Relaxed structures: TaVN2

In TaVN2, every V atom was replaced by Al, Ti or Cr. Each began in the structure of TaVN2, and the atoms and the lattice relaxed within its symmetry.

TaTiN2 (P-6), relaxed in PBE (VASP):
{"group": "P-6", "cell": {"a": 5.163, "c": 5.77}, "sites": [["N", "3j", 0.0006, 0.3892, 0], ["N", "3k", 0.0005, 0.3928, 0.5], ["Ta", "1b", 0, 0, 0.5], ["Ta", "2i", "2/3", "1/3", 0.2476], ["Ti", "1a", 0, 0, 0], ["Ti", "2h", "1/3", "2/3", 0.2469]]}

TaCrN2 (P-6), spin-polarized, relaxed in PBE (VASP):
{"group": "P-6", "cell": {"a": 5.049, "c": 5.668}, "sites": [["Cr", "1a", 0, 0, 0], ["Cr", "2h", "1/3", "2/3", 0.2491], ["N", "3j", 0.0106, 0.3809, 0], ["N", "3k", 0.0071, 0.3993, 0.5], ["Ta", "1b", 0, 0, 0.5], ["Ta", "2i", "2/3", "1/3", 0.247]]}

TaAlN2 (P-6), held on the lattice of TaVN2, relaxed in PBE (VASP):
{"group": "P-6", "cell": {"a": 5.085, "c": 5.642}, "sites": [["Al", "1a", 0, 0, 0], ["Al", "2h", "1/3", "2/3", 0.2423], ["N", "3j", 0.0082, 0.3847, 0], ["N", "3k", 0.0051, 0.4002, 0.5], ["Ta", "1b", 0, 0, 0.5], ["Ta", "2i", "2/3", "1/3", 0.2483]]}
